Relaxed structures from a DFT study of N on C's site in C (Fd-3m)

They can include metastable forms, forms that only their symmetry keeps from distorting, and reference structures, such as a clean host or a free molecule. Many lattices were held, and may come from another functional.

A supercell with the defect (63 C and 1 N atoms, charge +1), relaxed in r2SCAN:
64
Lattice="0 0 7.1222 0 -7.1222 0 7.1222 0 0" pbc="T T T"
N 0.445 -6.677 0.445
C 4.006 -6.677 0.445
C 5.788 -4.898 0.438
C 0.445 -3.116 0.445
C 4.006 -3.116 0.445
C 2.225 -1.334 0.438
C 2.225 -4.898 0.452
C 5.788 -1.334 0.452
C 3.118 -5.787 1.335
C 6.668 -5.778 1.345
C 1.335 -4.004 1.335
C 4.897 -4.007 1.338
C 3.116 -2.225 1.338
C 6.677 -2.228 1.335
C 1.345 -0.454 1.345
C 4.894 -0.445 1.335
C 2.225 -6.671 2.225
C 5.788 -6.684 2.225
C 0.452 -4.898 2.225
C 4.006 -4.896 2.227
C 2.227 -3.116 2.227
C 5.786 -3.116 2.227
C 0.439 -1.334 2.225
C 4.006 -1.336 2.227
C 1.335 -5.787 3.118
C 4.897 -5.784 3.116
C 3.117 -4.005 3.117
C 6.674 -4.007 3.116
C 1.339 -2.225 3.115
C 4.896 -2.226 3.117
C 3.116 -0.448 3.115
C 6.677 -0.445 3.118
C 0.445 -6.677 4.006
C 4.006 -6.677 4.006
C 2.227 -4.896 4.006
C 5.786 -4.896 4.006
C 0.445 -3.116 4.006
C 4.006 -3.116 4.006
C 2.227 -1.336 4.006
C 5.786 -1.336 4.006
C 3.116 -5.784 4.897
C 6.677 -5.787 4.894
C 1.339 -4.007 4.897
C 4.896 -4.005 4.896
C 3.117 -2.226 4.896
C 6.674 -2.225 4.897
C 1.335 -0.445 4.894
C 4.897 -0.448 4.897
C 2.225 -6.684 5.788
C 5.788 -6.671 5.788
C 0.439 -4.898 5.788
C 4.006 -4.896 5.786
C 2.227 -3.116 5.786
C 5.786 -3.116 5.786
C 0.452 -1.334 5.788
C 4.006 -1.336 5.786
C 1.345 -5.778 6.668
C 4.894 -5.787 6.677
C 3.116 -4.007 6.674
C 6.677 -4.004 6.677
C 1.335 -2.228 6.677
C 4.897 -2.225 6.674
C 6.668 -0.454 6.668
C 3.118 -0.445 6.677

A supercell with the defect (215 C and 1 N atoms, charge +1), relaxed in r2SCAN:
216
Lattice="0 0 10.6834 0 -10.6834 0 10.6834 0 0" pbc="T T T"
N 0.445 -10.238 0.445
C 4.008 -10.238 0.445
C 7.565 -10.238 0.445
C 5.787 -8.457 0.445
C 9.349 -8.459 0.439
C 0.445 -6.675 0.445
C 4.005 -6.678 0.446
C 7.568 -6.678 0.444
C 2.226 -4.897 0.445
C 5.787 -4.897 0.445
C 9.348 -4.897 0.445
C 0.445 -3.118 0.445
C 4.006 -3.115 0.444
C 7.568 -3.115 0.446
C 2.225 -1.334 0.438
C 5.787 -1.336 0.445
C 2.225 -8.459 0.452
C 9.349 -1.334 0.452
C 3.119 -9.348 1.335
C 6.676 -9.347 1.336
C 10.228 -9.338 1.345
C 1.335 -7.565 1.335
C 4.897 -7.567 1.336
C 8.458 -7.568 1.339
C 3.116 -5.787 1.336
C 6.677 -5.787 1.336
C 10.238 -5.786 1.336
C 1.336 -4.007 1.336
C 4.896 -4.006 1.336
C 8.458 -4.006 1.336
C 3.115 -2.225 1.339
C 6.677 -2.226 1.336
C 10.238 -2.228 1.335
C 1.345 -0.455 1.345
C 4.897 -0.445 1.336
C 8.455 -0.445 1.335
C 2.225 -10.232 2.224
C 5.787 -10.238 2.226
C 9.349 -10.245 2.225
C 0.452 -8.459 2.225
C 4.007 -8.457 2.227
C 7.567 -8.458 2.226
C 2.227 -6.676 2.227
C 5.787 -6.677 2.226
C 9.348 -6.677 2.226
C 0.445 -4.897 2.226
C 4.007 -4.897 2.226
C 7.567 -4.897 2.226
C 2.226 -3.117 2.226
C 5.787 -3.116 2.226
C 9.347 -3.117 2.227
C 0.439 -1.334 2.224
C 4.007 -1.336 2.226
C 7.567 -1.337 2.227
C 1.335 -9.348 3.119
C 4.897 -9.348 3.116
C 8.458 -9.345 3.116
C 3.116 -7.567 3.117
C 6.677 -7.567 3.117
C 10.235 -7.568 3.116
C 1.335 -5.787 3.116
C 4.897 -5.786 3.116
C 8.457 -5.786 3.117
C 3.116 -4.006 3.117
C 6.677 -4.006 3.116
C 10.238 -4.006 3.116
C 1.338 -2.225 3.116
C 4.897 -2.226 3.117
C 8.457 -2.226 3.117
C 3.115 -0.448 3.116
C 6.677 -0.445 3.116
C 10.238 -0.445 3.119
C 0.445 -10.238 4.008
C 4.005 -10.237 4.005
C 7.568 -10.239 4.005
C 2.227 -8.457 4.007
C 5.787 -8.458 4.006
C 9.348 -8.458 4.007
C 0.446 -6.678 4.005
C 4.007 -6.677 4.007
C 7.567 -6.677 4.007
C 2.226 -4.897 4.006
C 5.787 -4.897 4.006
C 9.348 -4.897 4.006
C 0.444 -3.115 4.005
C 4.007 -3.116 4.006
C 7.567 -3.117 4.007
C 2.226 -1.336 4.007
C 5.787 -1.336 4.006
C 9.347 -1.337 4.007
C 3.116 -9.348 4.897
C 6.677 -9.347 4.896
C 10.238 -9.347 4.897
C 1.335 -7.567 4.897
C 4.897 -7.567 4.897
C 8.457 -7.567 4.897
C 3.116 -5.787 4.897
C 6.677 -5.786 4.897
C 10.238 -5.787 4.896
C 1.336 -4.006 4.896
C 4.897 -4.006 4.897
C 8.457 -4.006 4.897
C 3.116 -2.226 4.897
C 6.677 -2.226 4.897
C 10.238 -2.226 4.897
C 1.336 -0.445 4.897
C 4.896 -0.445 4.896
C 8.458 -0.445 4.897
C 2.226 -10.238 5.787
C 5.787 -10.238 5.787
C 9.348 -10.238 5.787
C 0.445 -8.457 5.787
C 4.007 -8.458 5.787
C 7.567 -8.458 5.787
C 2.226 -6.677 5.787
C 5.787 -6.677 5.787
C 9.348 -6.677 5.787
C 0.445 -4.897 5.787
C 4.007 -4.897 5.787
C 7.567 -4.897 5.787
C 2.226 -3.116 5.787
C 5.787 -3.116 5.787
C 9.348 -3.116 5.787
C 0.445 -1.336 5.787
C 4.007 -1.336 5.787
C 7.567 -1.336 5.787
C 1.336 -9.348 6.676
C 4.896 -9.347 6.678
C 8.458 -9.348 6.677
C 3.116 -7.567 6.677
C 6.677 -7.567 6.677
C 10.238 -7.567 6.677
C 1.336 -5.787 6.678
C 4.897 -5.787 6.677
C 8.457 -5.786 6.677
C 3.116 -4.006 6.677
C 6.677 -4.006 6.677
C 10.238 -4.006 6.678
C 1.335 -2.226 6.677
C 4.897 -2.226 6.677
C 8.457 -2.226 6.677
C 3.116 -0.445 6.677
C 6.677 -0.445 6.678
C 10.238 -0.445 6.676
C 0.445 -10.238 7.565
C 4.006 -10.239 7.568
C 7.568 -10.237 7.568
C 2.226 -8.458 7.567
C 5.787 -8.458 7.567
C 9.347 -8.457 7.566
C 0.444 -6.678 7.568
C 4.007 -6.677 7.567
C 7.567 -6.677 7.567
C 2.226 -4.897 7.567
C 5.787 -4.897 7.567
C 9.348 -4.897 7.567
C 0.446 -3.115 7.568
C 4.007 -3.117 7.567
C 7.567 -3.116 7.567
C 2.227 -1.337 7.566
C 5.787 -1.336 7.567
C 9.348 -1.336 7.567
C 3.115 -9.345 8.458
C 6.677 -9.348 8.458
C 10.238 -9.348 8.455
C 1.338 -7.568 8.458
C 4.897 -7.567 8.457
C 8.457 -7.567 8.457
C 3.116 -5.786 8.457
C 6.677 -5.787 8.458
C 10.238 -5.787 8.458
C 1.335 -4.006 8.458
C 4.897 -4.006 8.457
C 8.457 -4.006 8.457
C 3.117 -2.226 8.457
C 6.677 -2.226 8.457
C 10.235 -2.225 8.458
C 1.335 -0.445 8.455
C 4.897 -0.445 8.458
C 8.458 -0.448 8.458
C 2.225 -10.245 9.349
C 5.787 -10.238 9.348
C 9.349 -10.232 9.349
C 0.439 -8.459 9.349
C 4.007 -8.458 9.348
C 7.567 -8.457 9.347
C 2.226 -6.677 9.348
C 5.787 -6.677 9.348
C 9.347 -6.676 9.347
C 0.445 -4.897 9.348
C 4.007 -4.897 9.348
C 7.567 -4.897 9.348
C 2.227 -3.117 9.347
C 5.787 -3.116 9.348
C 9.348 -3.117 9.348
C 0.452 -1.334 9.349
C 4.007 -1.337 9.347
C 7.567 -1.336 9.348
C 1.345 -9.339 10.229
C 4.897 -9.348 10.238
C 8.455 -9.348 10.239
C 3.115 -7.568 10.235
C 6.677 -7.567 10.238
C 10.238 -7.565 10.239
C 1.336 -5.786 10.238
C 4.896 -5.787 10.238
C 8.458 -5.787 10.238
C 3.116 -4.006 10.238
C 6.677 -4.006 10.238
C 10.238 -4.007 10.238
C 1.335 -2.229 10.238
C 4.897 -2.226 10.238
C 8.458 -2.225 10.235
C 10.229 -0.455 10.229
C 3.119 -0.445 10.238
C 6.676 -0.445 10.238

A supercell with the defect (63 C and 1 N atoms, charge +1), relaxed in HSE06 with r2SCAN's correction to the forces for the k-mesh:
64
Lattice="0 0 7.0868 0 -7.0868 0 7.0868 0 0" pbc="T T T"
N 0.444 -6.645 0.442
C 3.987 -6.645 0.442
C 2.214 -4.874 0.449
C 5.76 -4.874 0.435
C 0.444 -3.101 0.442
C 3.987 -3.101 0.442
C 2.214 -1.328 0.435
C 5.76 -1.328 0.449
C 3.102 -5.757 1.33
C 6.638 -5.752 1.335
C 1.328 -3.983 1.33
C 4.872 -3.986 1.332
C 3.099 -2.213 1.332
C 6.643 -2.216 1.33
C 1.333 -0.447 1.335
C 4.869 -0.442 1.33
C 5.76 -6.651 2.212
C 2.214 -6.638 2.212
C 0.451 -4.874 2.212
C 3.987 -4.872 2.215
C 2.216 -3.101 2.215
C 5.758 -3.101 2.215
C 0.437 -1.328 2.212
C 3.987 -1.331 2.215
C 1.328 -5.757 3.103
C 4.872 -5.754 3.1
C 3.1 -3.985 3.102
C 6.64 -3.986 3.1
C 1.331 -2.213 3.1
C 4.871 -2.215 3.102
C 3.099 -0.445 3.1
C 6.643 -0.442 3.103
C 0.444 -6.645 3.985
C 3.987 -6.645 3.985
C 2.216 -4.872 3.986
C 5.758 -4.872 3.985
C 0.444 -3.101 3.985
C 3.987 -3.101 3.985
C 2.216 -1.33 3.985
C 5.758 -1.331 3.986
C 3.099 -5.754 4.874
C 6.643 -5.757 4.871
C 1.331 -3.986 4.874
C 4.871 -3.985 4.872
C 3.1 -2.215 4.872
C 6.64 -2.213 4.874
C 1.328 -0.442 4.871
C 4.872 -0.445 4.874
C 2.214 -6.651 5.759
C 5.76 -6.638 5.759
C 0.437 -4.874 5.759
C 3.987 -4.872 5.756
C 2.216 -3.101 5.756
C 5.758 -3.101 5.756
C 0.45 -1.328 5.759
C 3.987 -1.33 5.756
C 1.333 -5.752 6.639
C 4.869 -5.757 6.644
C 3.099 -3.986 6.642
C 6.643 -3.983 6.644
C 1.328 -2.216 6.645
C 4.872 -2.213 6.642
C 3.102 -0.442 6.645
C 6.637 -0.448 6.639

A supercell with the defect (63 C and 1 N atoms, charge +1), relaxed in PBEsol with r2SCAN's correction to the forces for the k-mesh:
64
Lattice="0 0 7.1099 0 -7.1099 0 7.1099 0 0" pbc="T T T"
N 0.445 -6.667 0.443
C 4 -6.666 0.444
C 5.779 -4.89 0.437
C 0.445 -3.111 0.444
C 4 -3.111 0.444
C 2.221 -1.333 0.437
C 2.221 -4.89 0.45
C 5.779 -1.333 0.45
C 3.112 -5.776 1.334
C 6.658 -5.769 1.341
C 1.332 -3.996 1.334
C 4.888 -3.999 1.337
C 3.109 -2.22 1.337
C 6.665 -2.223 1.334
C 1.339 -0.45 1.341
C 4.885 -0.444 1.334
C 2.221 -6.66 2.22
C 5.779 -6.673 2.22
C 0.452 -4.89 2.22
C 4 -4.888 2.222
C 2.224 -3.111 2.222
C 5.777 -3.112 2.222
C 0.439 -1.333 2.22
C 4 -1.335 2.222
C 1.332 -5.776 3.114
C 4.888 -5.773 3.111
C 3.111 -3.998 3.112
C 6.662 -3.999 3.111
C 1.335 -2.22 3.111
C 4.886 -2.222 3.112
C 3.109 -0.447 3.111
C 6.665 -0.444 3.114
C 0.445 -6.666 3.998
C 4 -6.666 3.998
C 2.224 -4.888 3.999
C 5.777 -4.888 3.998
C 0.445 -3.111 3.998
C 4 -3.111 3.998
C 2.224 -1.335 3.998
C 5.777 -1.335 3.999
C 3.109 -5.773 4.89
C 6.665 -5.776 4.887
C 1.335 -3.999 4.89
C 4.886 -3.998 4.888
C 3.111 -2.222 4.888
C 6.662 -2.22 4.89
C 1.332 -0.444 4.887
C 4.888 -0.447 4.89
C 2.221 -6.673 5.777
C 5.779 -6.66 5.777
C 0.439 -4.89 5.777
C 4 -4.888 5.775
C 2.224 -3.112 5.775
C 5.777 -3.111 5.775
C 0.452 -1.333 5.777
C 4 -1.335 5.775
C 1.339 -5.769 6.66
C 4.885 -5.776 6.666
C 3.109 -3.999 6.663
C 6.665 -3.996 6.666
C 1.332 -2.223 6.666
C 4.888 -2.22 6.663
C 6.658 -0.45 6.66
C 3.112 -0.444 6.666
